Relaxed structures: Ag2CuSbSe4

In Ag2CuSbSe4, one Ag atom in 8 was replaced by Li or Mg. All runs used one cell of 32 atoms, in which the atoms and the lattice relaxed.

Ag2CuSbSe4 (I-42m), relaxed in BEEF-vdW (VASP):
{"group": "I-42m", "cell": {"a": 5.878, "c": 12.699}, "sites": [["Ag", "4d", 0, 0.5, 0.25], ["Cu", "2a", 0, 0, 0], ["Sb", "2b", 0, 0, 0.5], ["Se", "8i", 0.239, 0.239, 0.8839]]}

Li substituting for Ag in Ag2CuSbSe4 (I-42m), 1 in 8, relaxed in r2SCAN (our DFT code):
{"group": "I-4", "cell": {"a": 8.124, "c": 24.8}, "sites": [["Ag", "2b", 0, 0, 0.5], ["Ag", "2c", 0, 0.5, 0.25], ["Ag", "2d", 0, 0.5, 0.75], ["Ag", "4e", 0, 0, 0.2517], ["Ag", "4f", 0, 0.5, 0.5019], ["Cu", "8g", 0.2466, 0.2494, 0.876], ["Li", "2a", 0, 0, 0], ["Sb", "8g", 0.247, 0.2499, 0.1242], ["Se", "8g", 0.0089, 0.2426, 0.9348], ["Se", "8g", 0.0096, 0.7478, 0.6817], ["Se", "8g", 0.0124, 0.2516, 0.4334], ["Se", "8g", 0.0126, 0.7515, 0.1834]]}

Li substituting for Ag in Ag2CuSbSe4 (I-42m), 1 in 8, relaxed in PBEsol (our DFT code):
{"group": "I-4", "cell": {"a": 8.085, "c": 24.315}, "sites": [["Ag", "2b", 0, 0, 0.5], ["Ag", "2c", 0, 0.5, 0.25], ["Ag", "2d", 0, 0.5, 0.75], ["Ag", "4e", 0, 0, 0.2512], ["Ag", "4f", 0, 0.5, 0.5019], ["Cu", "8g", 0.2466, 0.2498, 0.8759], ["Li", "2a", 0, 0, 0], ["Sb", "8g", 0.2476, 0.251, 0.1246], ["Se", "8g", 0.0127, 0.2437, 0.9355], ["Se", "8g", 0.0159, 0.7484, 0.6836], ["Se", "8g", 0.0187, 0.751, 0.1849], ["Se", "8g", 0.0189, 0.2517, 0.4351]]}

Li substituting for Ag in Ag2CuSbSe4 (I-42m), 1 in 8, relaxed in BEEF-vdW (VASP):
{"group": "I-4", "cell": {"a": 8.299, "c": 25.215}, "sites": [["Ag", "2b", 0, 0, 0.5], ["Ag", "2c", 0, 0.5, 0.25], ["Ag", "2d", 0, 0.5, 0.75], ["Ag", "4e", 0, 0, 0.2522], ["Ag", "4f", 0, 0.5, 0.5022], ["Cu", "8g", 0.2455, 0.2486, 0.8763], ["Li", "2a", 0, 0, 0], ["Sb", "8g", 0.2466, 0.2494, 0.1239], ["Se", "8g", 0.0082, 0.2401, 0.9356], ["Se", "8g", 0.0089, 0.7471, 0.6812], ["Se", "8g", 0.0119, 0.7518, 0.1834], ["Se", "8g", 0.0122, 0.2519, 0.4335]]}

Mg substituting for Ag in Ag2CuSbSe4 (I-42m), 1 in 8, relaxed in r2SCAN (our DFT code):
{"group": "I-4", "cell": {"a": 8.209, "c": 24.601}, "sites": [["Ag", "2b", 0, 0, 0.5], ["Ag", "2c", 0, 0.5, 0.25], ["Ag", "2d", 0, 0.5, 0.75], ["Ag", "4e", 0, 0, 0.253], ["Ag", "4f", 0, 0.5, 0.0015], ["Cu", "8g", 0.247, 0.7505, 0.1252], ["Mg", "2a", 0, 0, 0], ["Sb", "8g", 0.2462, 0.2531, 0.1249], ["Se", "8g", 0.0107, 0.7463, 0.6817], ["Se", "8g", 0.0139, 0.7525, 0.1845], ["Se", "8g", 0.015, 0.2484, 0.9351], ["Se", "8g", 0.0152, 0.2486, 0.4331]]}

Mg substituting for Ag in Ag2CuSbSe4 (I-42m), 1 in 8, relaxed in PBEsol (our DFT code):
{"group": "I-4", "cell": {"a": 8.167, "c": 24.148}, "sites": [["Ag", "2b", 0, 0, 0.5], ["Ag", "2c", 0, 0.5, 0.25], ["Ag", "2d", 0, 0.5, 0.75], ["Ag", "4e", 0, 0, 0.2521], ["Ag", "4f", 0, 0.5, 0.0027], ["Cu", "8g", 0.2479, 0.7512, 0.1263], ["Mg", "2a", 0, 0, 0], ["Sb", "8g", 0.2463, 0.7471, 0.3754], ["Se", "8g", 0.0142, 0.7476, 0.6838], ["Se", "8g", 0.0174, 0.7516, 0.1859], ["Se", "8g", 0.0196, 0.2522, 0.9355], ["Se", "8g", 0.0226, 0.2475, 0.4343]]}

Mg substituting for Ag in Ag2CuSbSe4 (I-42m), 1 in 8, relaxed in BEEF-vdW (VASP):
{"group": "I-4", "cell": {"a": 8.381, "c": 25.054}, "sites": [["Ag", "2b", 0, 0, 0.5], ["Ag", "2c", 0, 0.5, 0.25], ["Ag", "2d", 0, 0.5, 0.75], ["Ag", "4e", 0, 0, 0.2533], ["Ag", "4f", 0, 0.5, 0.0021], ["Cu", "8g", 0.2459, 0.7509, 0.1252], ["Mg", "2a", 0, 0, 0], ["Sb", "8g", 0.2462, 0.2519, 0.1245], ["Se", "8g", 0.0095, 0.746, 0.6813], ["Se", "8g", 0.0122, 0.7525, 0.1844], ["Se", "8g", 0.0141, 0.2482, 0.4329], ["Se", "8g", 0.0148, 0.2471, 0.9359]]}
